Relaxed structures: Al5PAs2Sb2

One point defect at a time was put into Al5PAs2Sb2: Al vacancy (next to 1 As, 1 P and 2 Sb); As-on-Al antisite (next to 3 As and 1 Sb); Sb-on-Al antisite (next to 3 As and 1 Sb). The perfect cell has 30 atoms. Its lattice was held, and the atoms relaxed.

Al5PAs2Sb2 (Cm), relaxed in PBE:
{"group": "Cm", "cell": {"a": 13.757, "b": 4.159, "c": 10.189, "beta": 119.53}, "sites": [["Al", "2a", 0.0179, 0, 0.0161], ["Al", "2a", 0.0977, 0.5, 0.3876], ["Al", "2a", 0.2, 0, 0.8246], ["Al", "2a", 0.2998, 0.5, 0.1935], ["Al", "2a", 0.3842, 0, 0.5792], ["As", "2a", 0.2924, 0.5, 0.4333], ["As", "2a", 0.4992, 0.5, 0.2477], ["P", "2a", 0.208, 0, 0.0646], ["Sb", "2a", 0.0975, 0.5, 0.6503], ["Sb", "2a", 0.4033, 0, 0.8531]]}

A neutral Al vacancy (next to 1 As, 1 P and 2 Sb) in Al5PAs2Sb2 (Cm), 30-atom cell, relaxed in PBE:
29
Lattice="6.8783 -6.2392 -0.0075 6.8783 6.2392 -0.0075 -5.0121 0 8.8708" pbc="T T T"
Sb 7.462 -4.581 1.196
Sb 7.462 4.581 1.196
Sb 7.45 0 1.283
Al 10.129 0 1.409
Al 3.227 -2.036 1.569
Al 3.227 2.036 1.569
Sb 3.741 -4.193 3.076
Sb 3.741 4.193 3.076
Sb 3.839 0 3.158
Al 6.365 -4.18 3.678
Al 6.365 4.18 3.678
Al 6.421 0 3.756
As 6.906 -2.102 5.01
As -0.01 0 5.011
As 6.906 2.102 5.01
Al 2.476 -4.218 5.484
Al 2.444 0 5.462
Al 2.476 4.218 5.484
As 3.11 -2.108 6.671
As 3.11 2.108 6.671
As -3.751 0 6.814
Al 5.587 -2.001 7.179
Al -1.292 0 7.166
Al 5.587 2.001 7.179
P -0.68 -2.114 8.306
P 6.33 0 8.269
P -0.68 2.114 8.306
Al 1.682 -2.229 8.708
Al 1.682 2.229 8.708

A neutral As-on-Al antisite (next to 3 As and 1 Sb) in Al5PAs2Sb2 (Cm), 30-atom cell, relaxed in PBE:
30
Lattice="6.8783 -6.2392 -0.0075 6.8783 6.2392 -0.0075 -5.0121 0 8.8708" pbc="T T T"
Sb 7.463 -4.172 1.301
Sb 7.488 0 1.295
Sb 7.463 4.172 1.301
Al 3.236 -2.097 1.523
Al 10.138 0 1.543
Al 3.236 2.097 1.523
Sb 3.84 0 3.005
Sb 3.772 -4.153 3.092
Sb 3.772 4.153 3.092
Al 6.346 -4.139 3.715
Al 6.385 0 3.727
Al 6.346 4.139 3.715
As 6.898 -2.077 5.016
As -0.103 0 4.991
As 6.898 2.077 5.016
Al 2.467 -4.195 5.425
As 2.47 0 5.434
Al 2.467 4.195 5.425
As 3.15 -2.215 6.734
As -3.764 0 6.687
As 3.15 2.215 6.734
Al 5.607 -2.093 7.145
Al 5.607 2.093 7.145
Al -1.299 0 7.166
P -0.653 -2.076 8.287
P 6.194 0 8.276
P -0.653 2.076 8.287
Al 1.704 -2.086 8.744
Al 8.559 0 8.709
Al 1.704 2.086 8.744

A neutral Sb-on-Al antisite (next to 3 As and 1 Sb) in Al5PAs2Sb2 (Cm), 30-atom cell, relaxed in PBE:
30
Lattice="6.8783 -6.2392 -0.0075 6.8783 6.2392 -0.0075 -5.0121 0 8.8708" pbc="T T T"
Sb 7.452 -4.192 1.321
Sb 7.529 0 1.287
Sb 7.452 4.192 1.321
Al 3.227 -2.105 1.485
Al 10.165 0 1.543
Al 3.227 2.105 1.485
Sb 3.921 0 2.886
Sb 3.748 -4.134 3.08
Sb 3.748 4.134 3.08
Al 6.308 -4.125 3.713
Al 6.426 0 3.708
Al 6.308 4.125 3.713
As 6.901 -2.075 5.01
As -0.267 0 4.968
As 6.901 2.075 5.01
Al 2.468 -4.212 5.425
Sb 2.464 0 5.441
Al 2.468 4.212 5.425
As -3.786 0 6.699
As 3.194 -2.325 6.813
As 3.194 2.325 6.813
Al 5.637 -2.105 7.149
Al 5.637 2.105 7.149
Al -1.331 0 7.18
P -0.629 -2.073 8.275
P 6.19 0 8.268
P -0.629 2.073 8.275
Al 8.539 0 8.71
Al 1.714 -2.098 8.781
Al 1.714 2.098 8.781
